Relaxed structures from a DFT study of interstitial Ta in Nb2O5 (C2/c)

They can include metastable forms and reference structures, such as a clean host or a free molecule. Learned potentials proposed many of the starting structures, and made any amorphous part.

A periodic cell (Nb20O50Ta, charge +3), relaxed in r2SCAN:
71
Lattice="6.3972 -7.3394 0.0298 -7.8231 -2.4465 5.3619 -4.9713 -7.3394 -5.4214" pbc="T T T"
Nb -0.755 -13.537 -4.112
O -5.371 -6.898 -4.079
Nb -3.578 -6.181 -4.069
Nb -3.614 -11.122 -4.048
O -1.745 -15.061 -3.406
O -1.722 -10.193 -3.41
O 2.138 -11.949 -2.88
O -4.237 -9.526 -2.893
O -7.033 -10.097 -2.526
O -0.771 -7.659 -2.464
O -0.602 -12.616 -2.384
O -3.201 -11.869 -2.043
O 3.163 -9.384 -2.005
O -3.3 -6.981 -1.986
Nb -1.491 -10.738 -1.488
Nb -8.017 -8.794 -1.481
Nb -4.245 -13.412 -1.375
O -5.994 -12.683 -1.354
Nb 2.17 -10.916 -1.377
O 0.325 -10.229 -1.36
Nb -4.264 -8.554 -1.366
O -6.133 -7.788 -1.394
O 0.306 -5.329 -1.367
Nb -1.464 -6.113 -1.305
Nb 2.075 -6.049 -1.347
O -2.251 -14.289 -0.743
O -8.858 -11.852 -0.716
O -2.47 -9.355 -0.676
O -2.493 -4.531 -0.696
O 3.93 -6.939 -0.633
Ta -6.637 -6.08 -0.604
O -4.852 -14.967 -0.202
O -5.001 -10.05 -0.232
O 1.391 -7.608 -0.23
O -4.99 -5.117 -0.217
O 1.378 -2.777 -0.173
O -1.405 -11.948 0.073
O -7.835 -9.48 0.204
O -1.43 -2.159 0.191
O -7.812 -14.353 0.26
O -1.453 -7.045 0.251
O -3.948 -12.578 0.674
O -10.375 -10.175 0.675
O -3.95 -7.733 0.701
O 2.43 -5.269 0.733
O -3.962 -2.793 0.68
O -6.765 -11.756 1.325
Nb -8.541 -11.006 1.309
Nb -4.999 -10.988 1.342
O -0.381 -9.343 1.325
Nb 1.377 -8.588 1.303
O -6.857 -6.804 1.307
O -0.399 -4.484 1.321
Nb -2.185 -3.735 1.3
Nb -2.14 -8.581 1.44
Nb -8.737 -6.151 1.436
Nb -4.89 -6.252 1.512
O -3.179 -10.137 2.006
O -9.608 -7.742 2.026
O -3.131 -5.237 2.038
O -5.707 -9.469 2.46
O 0.732 -7.073 2.52
O -5.73 -4.63 2.493
O -8.54 -5.146 2.912
O -2.13 -7.609 2.971
O -4.747 -2.115 3.367
O -4.619 -6.976 3.478
Nb -2.871 -10.929 4.075
O -1.088 -10.201 4.065
Nb -2.826 -6.052 4.131
Nb -5.784 -3.742 4.067

A periodic cell (Nb20O50Ta, charge +1), relaxed in r2SCAN:
71
Lattice="6.3972 -7.3394 0.0298 -7.8231 -2.4465 5.3619 -4.9713 -7.3394 -5.4214" pbc="T T T"
Nb -3.627 -11.064 -4.065
O -5.3 -6.868 -4.069
Nb -3.539 -6.12 -4.09
Nb -0.684 -13.47 -4.024
O -1.737 -15.026 -3.388
O -1.755 -10.203 -3.388
O 2.236 -11.903 -2.909
O -4.268 -9.521 -2.906
O -0.69 -7.67 -2.595
O -0.668 -12.498 -2.489
O -7.118 -10.078 -2.491
O -3.221 -11.862 -2.03
O 3.153 -9.364 -1.992
O -3.283 -6.975 -2.012
Nb -7.864 -8.472 -1.474
Nb -4.248 -13.403 -1.377
O -6.023 -12.65 -1.389
Nb -1.426 -10.944 -1.356
Nb 2.123 -10.908 -1.363
O 0.351 -10.182 -1.407
O -6.082 -7.79 -1.418
O 0.267 -5.345 -1.364
Nb -4.3 -8.55 -1.35
Nb -1.618 -6.088 -1.283
Nb 2.203 -5.953 -1.195
O -8.82 -11.835 -0.776
O -2.428 -14.277 -0.713
O -2.456 -9.395 -0.716
O 3.985 -6.94 -0.661
O -2.488 -4.473 -0.678
O -4.966 -14.956 -0.257
O -4.977 -5.134 -0.27
O -4.989 -10.051 -0.213
O 1.411 -7.594 -0.206
O 1.45 -2.707 -0.176
O -7.81 -14.363 0.164
O -1.35 -11.86 0.218
O -1.399 -7.065 0.224
O -1.419 -2.107 0.222
O -7.783 -9.37 0.265
O -10.333 -10.141 0.625
O -3.957 -12.577 0.677
O -3.941 -7.662 0.66
O -3.962 -2.778 0.666
O 2.483 -5.23 0.771
Nb -8.646 -11.232 1.18
O -6.649 -6.949 1.2
O -6.798 -11.768 1.256
Nb -5.01 -11.058 1.333
O -0.377 -9.324 1.338
Nb -2.18 -8.619 1.331
Nb 1.38 -8.568 1.328
Nb -8.555 -5.967 1.297
Nb -4.888 -6.024 1.305
O -0.4 -4.461 1.309
Nb -2.156 -3.629 1.332
O -9.464 -7.779 1.926
O -3.189 -10.141 1.996
O -3.136 -5.232 1.973
Ta -7.458 -8.503 2.065
O -5.725 -9.479 2.443
O 0.715 -7.042 2.501
O -5.717 -4.587 2.461
O -2.137 -7.618 2.882
O -8.517 -5.172 2.926
O -4.659 -6.913 3.376
O -4.666 -2.078 3.375
Nb -2.868 -10.932 4.048
O -1.084 -10.195 4.022
Nb -2.799 -6.105 4.007
Nb -5.727 -3.606 4.013

A periodic cell (Nb20O50Ta, charge +5), relaxed in r2SCAN:
71
Lattice="6.3972 -7.3394 0.0298 -7.8231 -2.4465 5.3619 -4.9713 -7.3394 -5.4214" pbc="T T T"
Nb -0.762 -13.608 -4.221
Nb -3.587 -11.126 -4.052
O -5.365 -6.868 -4.075
Nb -3.563 -6.152 -4.068
O -1.741 -15.063 -3.422
O -1.73 -10.17 -3.428
O -4.238 -9.518 -2.891
O 2.148 -11.96 -2.841
O -0.654 -12.552 -2.489
O -7.019 -10.101 -2.522
O -0.762 -7.686 -2.43
O -3.189 -11.838 -2.046
O 3.169 -9.396 -2.022
O -3.277 -6.971 -2
Nb -1.513 -10.652 -1.495
Nb -7.991 -8.8 -1.465
Nb -4.212 -13.395 -1.377
Nb 2.205 -10.894 -1.357
Nb -4.276 -8.54 -1.377
O -6.125 -7.757 -1.421
O 0.289 -5.33 -1.412
O -5.962 -12.644 -1.31
O 0.336 -10.271 -1.345
Nb -1.485 -6.127 -1.299
Nb 2.009 -6.119 -1.319
O -2.185 -14.262 -0.754
Ta -6.668 -5.983 -0.826
O -8.858 -11.838 -0.725
O 3.932 -6.944 -0.676
O -2.503 -4.528 -0.672
O -2.485 -9.298 -0.638
O -4.812 -14.934 -0.195
O -4.992 -10.028 -0.223
O 1.369 -7.643 -0.217
O -5.018 -5.272 -0.232
O 1.372 -2.763 -0.174
O -1.393 -11.924 0.016
O -7.806 -14.354 0.249
O -7.823 -9.454 0.224
O -1.455 -2.131 0.178
O -1.457 -7.013 0.279
O -3.873 -12.567 0.694
O -10.359 -10.149 0.678
O -4 -7.671 0.72
O 2.424 -5.28 0.698
O -3.993 -2.822 0.689
O -6.735 -6.689 1.135
O -6.764 -11.758 1.309
Nb -8.538 -10.982 1.317
Nb -5.006 -11.002 1.326
Nb 1.351 -8.623 1.34
O -0.388 -4.481 1.321
Nb -2.12 -3.656 1.26
O -0.416 -9.318 1.357
Nb -2.171 -8.545 1.444
Nb -8.682 -6.145 1.431
Nb -4.81 -6.192 1.661
O -3.177 -10.126 2.026
O -9.564 -7.709 2.017
O -3.164 -5.21 2.031
O -5.709 -9.483 2.466
O 0.744 -7.06 2.529
O -5.738 -4.557 2.472
O -8.48 -5.148 2.918
O -2.185 -7.56 2.977
O -4.716 -6.959 3.449
O -4.729 -2.095 3.378
Nb -2.815 -10.916 4.007
O -1.079 -10.162 4.098
Nb -5.764 -3.736 4.094
Nb -2.763 -6.018 4.164

A periodic cell (Nb20O50Ta, charge +2, atomic moments summing to 0.9 μB), relaxed in r2SCAN:
71
Lattice="6.3972 -7.3394 0.0298 -7.8231 -2.4465 5.3619 -4.9713 -7.3394 -5.4214" pbc="T T T"
Nb -3.634 -11.064 -4.07
O -5.277 -6.856 -4.067
Nb -3.515 -6.119 -4.095
Nb -0.668 -13.471 -4.008
O -1.734 -15.025 -3.389
O -1.764 -10.189 -3.38
O 2.269 -11.911 -2.899
O -4.279 -9.515 -2.915
O -0.674 -7.629 -2.628
O -0.665 -12.492 -2.477
O -7.119 -10.075 -2.486
O -3.225 -11.856 -2.03
O 3.147 -9.369 -1.993
O -3.246 -6.976 -2.028
Nb -7.866 -8.462 -1.475
Nb -4.249 -13.409 -1.413
O -6.028 -12.653 -1.395
Nb -1.426 -10.931 -1.364
Nb 2.123 -10.909 -1.362
O 0.35 -10.185 -1.405
Nb -4.297 -8.543 -1.368
O -6.08 -7.781 -1.405
O 0.255 -5.376 -1.385
Nb -1.618 -6.081 -1.257
Nb 2.214 -5.943 -1.164
O -8.82 -11.834 -0.782
O -2.436 -14.269 -0.725
O -2.461 -9.39 -0.715
O -2.488 -4.482 -0.666
O 3.988 -6.94 -0.639
O -4.951 -14.945 -0.251
O -4.981 -5.145 -0.26
O -4.989 -10.043 -0.219
O 1.41 -7.601 -0.211
O 1.453 -2.707 -0.176
O -7.81 -14.359 0.174
O -1.361 -11.842 0.228
O -1.426 -7.06 0.238
O -1.423 -2.115 0.229
O -7.74 -9.376 0.26
O -10.319 -10.137 0.607
O -3.978 -12.572 0.658
O -3.968 -7.671 0.669
O -3.961 -2.789 0.662
O 2.49 -5.224 0.785
Nb -8.652 -11.25 1.149
O -6.81 -11.777 1.271
Nb -5.022 -11.052 1.317
O -0.378 -9.329 1.334
Nb -2.175 -8.642 1.341
Nb 1.388 -8.578 1.319
O -6.741 -6.897 1.267
Nb -4.875 -6.042 1.307
Nb -8.615 -5.909 1.28
O -0.407 -4.468 1.306
Nb -2.155 -3.626 1.344
O -9.384 -7.76 1.919
O -3.193 -10.152 1.991
O -3.161 -5.235 1.972
Ta -7.377 -8.555 2.061
O -5.69 -9.499 2.465
O 0.703 -7.045 2.473
O -5.736 -4.607 2.458
O -2.141 -7.627 2.883
O -8.54 -5.168 2.926
O -4.658 -6.923 3.377
O -4.668 -2.079 3.37
O -1.094 -10.202 4.02
Nb -2.792 -6.117 4.012
Nb -5.739 -3.605 3.994
Nb -2.882 -10.933 4.062

A periodic cell (Nb20O50Ta, charge +5), relaxed in r2SCAN:
71
Lattice="6.3972 -7.3394 0.0298 -7.8231 -2.4465 5.3619 -4.9713 -7.3394 -5.4214" pbc="T T T"
Nb -0.738 -13.65 -4.228
Nb -3.566 -11.151 -4.021
O -5.341 -6.887 -4.035
Nb -3.532 -6.174 -4.036
O -1.715 -15.08 -3.393
O -1.705 -10.185 -3.396
O -4.212 -9.535 -2.855
O 2.167 -11.986 -2.802
O -0.645 -12.559 -2.49
O -6.997 -10.114 -2.498
O -0.733 -7.7 -2.403
O -3.164 -11.856 -2.015
O 3.198 -9.415 -1.995
O -3.251 -6.988 -1.971
Nb -1.499 -10.666 -1.466
Nb -7.972 -8.809 -1.428
O -6.101 -7.791 -1.384
O 0.317 -5.345 -1.381
Nb -4.195 -13.415 -1.343
O -5.942 -12.663 -1.287
Nb 2.239 -10.911 -1.325
O 0.358 -10.319 -1.306
Nb -4.247 -8.556 -1.342
Nb -1.457 -6.146 -1.269
Nb 2.033 -6.141 -1.297
Nb -6.608 -5.976 -0.835
O -2.159 -14.286 -0.721
O -8.83 -11.859 -0.686
O 3.961 -6.97 -0.663
O -2.458 -9.311 -0.607
O -2.476 -4.547 -0.648
O -4.79 -14.952 -0.163
O -4.962 -10.054 -0.197
O 1.399 -7.665 -0.19
O -4.965 -5.29 -0.171
O 1.401 -2.781 -0.14
O -1.369 -11.952 0.044
O -1.436 -2.162 0.202
O -7.784 -14.375 0.277
O -7.795 -9.48 0.252
O -1.428 -7.027 0.31
O -3.842 -12.592 0.719
O -10.333 -10.167 0.706
O 2.446 -5.299 0.719
O -3.968 -2.841 0.721
O -3.973 -7.683 0.766
O -6.689 -6.716 1.19
Nb -8.498 -11.008 1.348
O -0.367 -4.496 1.349
Nb -2.116 -3.699 1.311
O -6.731 -11.781 1.351
Nb -4.965 -11.021 1.352
O -0.397 -9.333 1.378
Nb 1.366 -8.643 1.37
Nb -8.635 -6.177 1.439
Nb -2.16 -8.553 1.477
Ta -4.818 -6.211 1.682
O -3.154 -10.147 2.049
O -9.536 -7.729 2.041
O -3.153 -5.243 2.063
O -5.688 -9.504 2.49
O -5.694 -4.591 2.509
O 0.769 -7.081 2.562
O -8.447 -5.173 2.929
O -2.149 -7.586 3.019
O -4.704 -2.117 3.407
O -4.688 -6.979 3.459
Nb -2.783 -10.967 4.035
O -1.051 -10.188 4.127
Nb -5.74 -3.752 4.131
Nb -2.746 -6.041 4.192

A periodic cell (Nb20O50Ta, charge +3), relaxed in r2SCAN:
71
Lattice="6.3972 -7.3394 0.0298 -7.8231 -2.4465 5.3619 -4.9713 -7.3394 -5.4214" pbc="T T T"
Nb -0.808 -13.614 -4.275
Nb -3.519 -11.058 -4.123
O -5.242 -6.804 -4.002
O -1.746 -15.059 -3.424
O -1.731 -10.163 -3.415
O -4.25 -9.488 -2.982
O 2.096 -11.945 -2.75
O -0.764 -12.495 -2.546
O -7.054 -10.029 -2.538
O -0.873 -7.616 -2.513
O 3.183 -9.357 -2.052
Ta -5.47 -6.044 -2.099
O -3.224 -11.827 -2.038
O -3.475 -6.929 -1.963
Nb -4.236 -13.333 -1.402
O -6.031 -12.651 -1.378
Nb -1.369 -10.958 -1.379
Nb -7.925 -8.598 -1.393
O -6.002 -7.766 -1.382
Nb 2.075 -6.081 -1.405
O 0.29 -5.346 -1.357
O 0.413 -10.212 -1.338
Nb -4.147 -8.763 -1.34
Nb -1.468 -6.075 -1.336
Nb 2.255 -10.711 -1.17
O 3.894 -6.984 -0.786
O -2.439 -14.312 -0.723
O -8.846 -11.852 -0.729
O -2.416 -9.4 -0.719
O -2.491 -4.51 -0.679
O -4.99 -14.937 -0.309
O -5.073 -10.114 -0.279
O -5.066 -5.262 -0.315
O 1.408 -7.638 -0.229
O 1.412 -2.734 -0.246
O -1.469 -2.156 0.147
O -7.811 -14.384 0.172
O -1.436 -11.954 0.159
O -7.823 -9.492 0.174
O -1.468 -7.045 0.199
O -10.324 -10.148 0.59
O 2.405 -5.26 0.638
O -3.959 -12.593 0.66
O -3.969 -7.725 0.693
O -3.983 -2.815 0.707
Nb -11.208 -8.551 1.162
Nb -8.542 -11.064 1.312
Nb -4.991 -11.058 1.313
O -0.38 -9.333 1.342
O -6.732 -6.873 1.313
Nb -8.522 -6.117 1.291
O -6.759 -11.787 1.351
Nb -2.161 -8.571 1.391
Nb 1.344 -8.522 1.37
Nb -4.948 -6.197 1.419
O -0.336 -4.44 1.353
Nb -2.095 -3.712 1.366
O -3.184 -10.139 1.964
O -9.582 -7.681 1.962
O -3.164 -5.23 1.985
O -5.745 -9.496 2.418
O -5.687 -4.577 2.415
O 0.703 -7.011 2.476
O -8.523 -5.144 2.832
O -2.136 -7.605 2.922
O -4.68 -6.965 3.351
O -4.658 -2.068 3.366
Nb -2.768 -10.932 4.016
Nb -5.68 -3.675 4
O -1.028 -10.175 4.067
Nb -2.829 -6.06 4.067

A periodic cell (Nb20O50Ta, charge +2, atomic moments summing to 0.9 μB), relaxed in r2SCAN:
71
Lattice="6.3972 -7.3394 0.0298 -7.8231 -2.4465 5.3619 -4.9713 -7.3394 -5.4214" pbc="T T T"
Nb -3.508 -11.101 -4.1
O -5.313 -6.978 -4.102
Nb -3.564 -6.241 -4.066
Nb -0.671 -13.498 -4.049
O -1.669 -15.097 -3.42
O -1.684 -10.21 -3.394
O 2.187 -12.04 -2.885
O -4.215 -9.572 -2.942
O -0.664 -12.592 -2.47
O -7.057 -10.152 -2.543
O -0.617 -7.682 -2.479
O -3.176 -11.946 -2.022
O 3.186 -9.506 -1.987
O -3.167 -7.044 -2.031
Nb -4.235 -13.478 -1.394
O -5.994 -12.73 -1.392
Nb -1.415 -11 -1.417
O 0.373 -10.303 -1.393
Nb -7.719 -8.639 -1.404
Nb -4.202 -8.59 -1.41
O -5.978 -7.845 -1.401
Nb -1.376 -6.116 -1.363
Nb 2.181 -6.101 -1.375
O 0.409 -5.381 -1.403
Nb 2.139 -11.081 -1.327
O -2.362 -14.362 -0.736
O -8.755 -11.916 -0.711
O -2.389 -9.464 -0.724
O 3.977 -6.998 -0.655
O -2.397 -4.581 -0.712
O -4.89 -15.023 -0.207
O -4.902 -10.134 -0.243
O 1.491 -7.662 -0.231
O -4.927 -5.226 -0.203
O 1.477 -2.801 -0.217
O -7.757 -14.428 0.188
O -7.759 -9.55 0.173
O -1.315 -7.038 0.216
O -1.38 -2.257 0.222
O -1.296 -11.911 0.276
O -3.855 -12.665 0.645
O -10.261 -10.203 0.705
O -3.937 -7.747 0.655
O 2.504 -5.309 0.683
O -3.913 -2.855 0.669
O -0.28 -9.376 1.238
Nb -8.546 -6.418 1.179
O -6.666 -11.838 1.316
Nb -4.897 -11.115 1.29
Nb 1.586 -8.578 1.326
Nb -2.163 -8.46 1.309
O -6.702 -6.929 1.28
Ta -4.914 -6.214 1.346
O -0.308 -4.523 1.343
Nb -2.086 -3.81 1.331
Nb -8.448 -11.107 1.355
O -3.001 -10.265 1.956
O -9.513 -7.821 1.969
O -3.137 -5.34 1.976
Nb -0.947 -11.019 2.131
O -5.531 -9.553 2.461
O 0.733 -7.136 2.496
O -5.624 -4.697 2.461
O -8.463 -5.281 2.759
O -2.078 -7.686 2.938
O -4.609 -7.001 3.331
O -4.601 -2.113 3.372
Nb -2.983 -11.049 4.105
O -1.091 -10.339 4.103
Nb -2.806 -6.114 4.063
Nb -5.563 -3.59 4.171

A periodic cell (Nb20O50Ta, charge +3), relaxed in r2SCAN:
71
Lattice="6.3972 -7.3394 0.0298 -7.8231 -2.4465 5.3619 -4.9713 -7.3394 -5.4214" pbc="T T T"
Nb -3.506 -11.111 -4.11
O -5.317 -6.985 -4.109
Nb -3.575 -6.236 -4.065
Nb -0.671 -13.498 -4.041
O -1.692 -15.1 -3.421
O -1.681 -10.209 -3.397
O -4.225 -9.573 -2.97
O 2.182 -12.033 -2.881
O -0.662 -12.591 -2.467
O -7.062 -10.162 -2.538
O -0.614 -7.676 -2.472
O -3.179 -11.944 -2.026
O 3.217 -9.498 -2.002
O -3.169 -7.039 -2.021
Nb -4.25 -13.469 -1.403
O -6.008 -12.731 -1.398
Nb -1.416 -10.996 -1.425
O 0.375 -10.296 -1.376
Nb -7.711 -8.653 -1.406
Nb -4.203 -8.601 -1.444
O -5.979 -7.847 -1.404
Nb -1.373 -6.105 -1.374
Nb 2.178 -6.106 -1.37
O 0.404 -5.379 -1.402
Nb 2.144 -11.069 -1.33
Nb 4.84 -8.603 -1.226
O -2.361 -14.358 -0.74
O -8.753 -11.915 -0.693
O -2.389 -9.452 -0.738
O -2.393 -4.581 -0.711
O 3.972 -7.01 -0.645
O -4.888 -15.018 -0.202
O -4.886 -10.127 -0.242
O 1.472 -7.672 -0.223
O -4.917 -5.224 -0.199
O 1.476 -2.807 -0.222
O -7.759 -14.437 0.192
O -7.759 -9.543 0.18
O -1.303 -7.045 0.222
O -1.392 -2.245 0.241
O -1.265 -11.924 0.263
O -3.848 -12.66 0.636
O -10.258 -10.193 0.716
O -3.953 -7.767 0.659
O 2.503 -5.32 0.678
O -3.929 -2.859 0.677
Nb -8.561 -6.435 1.142
O -6.649 -11.824 1.311
Nb -4.882 -11.11 1.287
O -0.366 -9.369 1.32
Nb 1.582 -8.575 1.34
Nb -2.209 -8.408 1.28
O -6.715 -6.928 1.297
Ta -4.927 -6.214 1.341
O -0.315 -4.522 1.336
Nb -2.094 -3.829 1.341
Nb -8.439 -11.106 1.363
O -2.924 -10.221 1.936
O -9.518 -7.806 1.987
O -3.138 -5.356 1.969
Nb -0.863 -11.086 2.117
O -5.507 -9.559 2.469
O 0.712 -7.14 2.496
O -5.578 -4.728 2.494
O -8.455 -5.227 2.719
O -2.094 -7.677 2.92
O -4.609 -7.015 3.331
O -4.604 -2.116 3.375
O -1.101 -10.367 4.059
Nb -2.819 -6.114 4.076
Nb -5.553 -3.582 4.196

A periodic cell (Nb20O50Ta, charge +1), relaxed in r2SCAN:
71
Lattice="6.3972 -7.3394 0.0298 -7.8231 -2.4465 5.3619 -4.9713 -7.3394 -5.4214" pbc="T T T"
Nb -0.673 -13.5 -4.061
Nb -3.515 -11.09 -4.093
O -5.307 -6.971 -4.098
Nb -3.555 -6.243 -4.065
O -1.645 -15.096 -3.419
O -1.686 -10.211 -3.393
O 2.193 -12.045 -2.883
O -4.205 -9.569 -2.916
O -0.666 -12.593 -2.476
O -7.052 -10.145 -2.544
O -0.62 -7.69 -2.488
O -3.175 -11.945 -2.019
O 3.156 -9.506 -1.977
O -3.164 -7.049 -2.032
Nb -4.224 -13.477 -1.381
O -5.984 -12.725 -1.388
Nb -1.411 -11.005 -1.416
O 0.372 -10.311 -1.404
Nb -7.723 -8.628 -1.405
Nb -4.199 -8.583 -1.375
O -5.974 -7.841 -1.397
Nb -1.375 -6.13 -1.351
Nb 2.185 -6.103 -1.375
O 0.411 -5.384 -1.4
Nb 2.141 -11.087 -1.319
O -2.362 -14.363 -0.731
O -8.755 -11.916 -0.73
O -2.385 -9.473 -0.714
O 3.979 -6.987 -0.666
O -2.396 -4.587 -0.713
O -4.891 -15.023 -0.207
O -4.92 -10.143 -0.249
O 1.502 -7.652 -0.23
O -4.929 -5.232 -0.205
O 1.478 -2.794 -0.213
O -7.753 -14.421 0.182
O -7.759 -9.552 0.166
O -1.305 -7.056 0.21
O -1.364 -2.267 0.204
O -1.332 -11.905 0.284
O -3.868 -12.669 0.658
O -10.266 -10.209 0.692
O -3.928 -7.749 0.668
O 2.504 -5.297 0.688
O -3.899 -2.852 0.664
O -0.214 -9.398 1.183
Nb -8.539 -6.403 1.209
O -6.687 -11.852 1.317
Nb -8.461 -11.107 1.342
Nb -4.919 -11.117 1.293
Nb 1.58 -8.577 1.327
Nb -2.114 -8.516 1.335
O -6.694 -6.922 1.272
O -0.303 -4.524 1.349
Nb -2.081 -3.786 1.319
Ta -4.904 -6.21 1.356
O -3.08 -10.274 1.96
O -9.507 -7.833 1.961
O -3.128 -5.33 1.976
Nb -1.028 -10.971 2.13
O -5.64 -4.671 2.442
O -5.566 -9.549 2.454
O 0.751 -7.127 2.502
O -8.484 -5.318 2.792
O -2.056 -7.685 2.947
O -4.606 -6.995 3.333
O -4.595 -2.102 3.371
Nb -2.794 -6.116 4.049
Nb -2.976 -11.051 4.069
O -1.076 -10.317 4.121
Nb -5.569 -3.598 4.141

A periodic cell (Nb48O120Ta, charge +3), relaxed in r2SCAN:
169
Lattice="-12.7944 0 -0.0595 -3.5454 7.3394 -10.813 -3.5454 -7.3394 -10.813" pbc="T T T"
O -17.506 -0.305 -20.994
O -7.462 0.471 -20.284
O -10.259 -0.336 -19.656
O -12.82 0.285 -19.152
O -15.645 -0.235 -18.755
O -18.155 0.411 -18.279
O -11.733 -2.047 -18.24
Nb -9.939 -1.163 -17.566
Nb -6.379 -1.13 -17.585
O -8.153 -0.431 -17.621
Nb -16.364 1.322 -17.585
Nb -12.787 1.28 -17.611
O -14.564 2.013 -17.607
O -17.382 2.847 -16.954
O -17.365 -2.049 -16.931
O -10.969 0.371 -16.948
O -7.076 -2.715 -16.457
O -13.492 -0.277 -16.462
O -7.104 2.183 -16.417
O -16.348 0.321 -16.059
O -9.957 2.737 -16.051
O -9.92 -2.153 -16.035
O -12.473 2.083 -15.568
O -12.428 -2.785 -15.514
O -6.07 -0.352 -15.546
O -8.833 -4.444 -14.889
Nb -10.599 -3.724 -14.898
Nb -7.049 -3.687 -14.916
O -15.275 -1.978 -14.935
Nb -17.046 -1.213 -14.897
Nb -13.502 -1.231 -14.91
O -8.882 0.463 -14.896
Nb -10.664 1.195 -14.887
Nb -7.1 1.192 -14.884
O -15.286 2.891 -14.913
Nb -17.069 3.626 -14.884
Nb -13.508 3.619 -14.937
O -5.275 -2.788 -14.221
O -11.679 -0.355 -14.239
O -5.303 2.086 -14.203
O -11.698 4.535 -14.239
O -14.192 -4.594 -13.775
O -7.808 -2.152 -13.765
O -14.233 5.182 -13.8
O -14.21 0.291 -13.747
O -7.82 2.731 -13.715
O -17.055 -5.174 -13.378
O -17.038 -0.262 -13.351
O -10.614 -2.746 -13.337
O -10.672 2.177 -13.346
O -17.069 4.602 -13.348
O -6.767 -4.504 -12.859
O -13.17 -2.062 -12.87
O -13.188 2.82 -12.858
O -6.777 0.368 -12.837
O -6.804 5.256 -12.826
Nb -11.361 -6.008 -12.263
Nb -11.403 3.762 -12.265
Nb -14.226 6.174 -12.284
Nb -7.779 -6.03 -12.219
O -9.586 -5.318 -12.224
Nb -14.19 -3.607 -12.244
Nb -4.954 -3.596 -12.194
O -15.973 -2.868 -12.242
Nb -11.33 -1.225 -12.248
Nb -7.795 -1.196 -12.218
O -9.578 -0.444 -12.197
Nb -14.248 1.294 -12.221
O -16.006 2.017 -12.221
Nb -7.828 3.691 -12.169
O -9.62 4.446 -12.189
Nb -5.01 1.278 -12.147
Nb -5.003 6.155 -12.149
O -12.398 -4.509 -11.563
O -12.354 0.405 -11.558
O -12.403 5.297 -11.589
O -5.997 -2.076 -11.542
O -6.003 2.835 -11.498
O -14.941 -5.131 -11.066
O -14.889 4.638 -11.063
O -8.526 7.081 -11.059
O -8.524 -2.722 -11.048
O -14.88 -0.255 -11.03
O -8.499 2.162 -11.008
O -11.315 -6.983 -10.673
O -11.384 -2.127 -10.66
O -4.964 -4.581 -10.64
O -4.981 0.292 -10.617
O -11.258 2.813 -10.599
O -5 5.192 -10.598
O -7.502 -5.242 -10.157
O -13.893 -2.797 -10.172
O -7.484 -0.384 -10.156
O -13.845 2.1 -10.189
O -7.537 4.551 -10.11
Nb -12.126 0.979 -9.65
Nb -12.246 6.368 -9.583
Nb -5.681 -6.082 -9.501
Nb -14.989 -6.02 -9.484
O -10.312 -4.42 -9.509
Nb -12.091 -3.689 -9.496
Nb -8.529 -3.694 -9.504
O -3.918 -2.025 -9.509
Nb -14.96 -1.3 -9.526
Nb -5.701 -1.275 -9.477
O -10.29 0.482 -9.508
Ta -8.455 1.134 -9.492
O -3.874 2.948 -9.471
Nb -14.889 3.646 -9.543
Nb -5.686 3.64 -9.462
O -10.36 5.412 -9.531
Nb -8.417 6.188 -9.499
O -13.12 -5.233 -8.855
O -12.908 4.546 -8.909
O -6.726 -2.805 -8.826
O -13.093 -0.396 -8.827
O -6.713 2.07 -8.841
Nb -10.828 3.692 -8.745
O -15.486 5.188 -8.357
O -2.875 -4.548 -8.293
O -9.246 -2.151 -8.343
O -2.822 0.267 -8.307
O -9.178 2.659 -8.348
O -12.027 2.208 -8.096
O -5.683 -5.153 -7.939
O -12.089 -2.729 -7.945
O -5.665 -0.297 -7.941
O -5.691 4.627 -7.931
O -8.212 -4.527 -7.455
O -14.614 -2.064 -7.467
O -8.194 0.361 -7.483
O -14.577 2.799 -7.486
Nb -6.427 -3.619 -6.77
O -4.636 -2.871 -6.759
Nb -12.794 -1.205 -6.759
Nb -9.24 -1.178 -6.801
O -11.021 -0.446 -6.798
Nb -6.386 1.248 -6.787
O -4.601 1.98 -6.792
O -11.084 4.379 -6.814
Nb -2.862 -3.576 -6.715
Nb -2.842 1.208 -6.748
Nb -12.968 3.697 -6.707
Nb -9.133 3.79 -6.652
O -7.44 -2.075 -6.126
O -13.808 0.363 -6.146
O -7.358 2.806 -6.106
O -9.955 -2.729 -5.652
O -9.946 2.17 -5.659
O -3.547 -0.289 -5.596
O -12.791 -2.16 -5.218
O -6.384 0.273 -5.247
O -12.773 2.723 -5.215
O -8.921 -0.349 -4.763
O -2.532 -2.802 -4.704
O -2.495 2.092 -4.736
O -5.35 -1.996 -4.066
Nb -7.129 -1.243 -4.088
O -11.73 0.45 -4.101
Nb -13.528 1.144 -4.075
Nb -9.958 1.192 -4.121
Nb -3.576 -1.274 -4.038
O -1.757 -0.378 -3.383
O -8.124 2.093 -3.444
O -4.265 0.3 -2.924
O -7.12 -0.266 -2.55
O -9.64 0.378 -2.06
O -12.469 -0.456 -1.428
O -2.47 0.382 -0.715
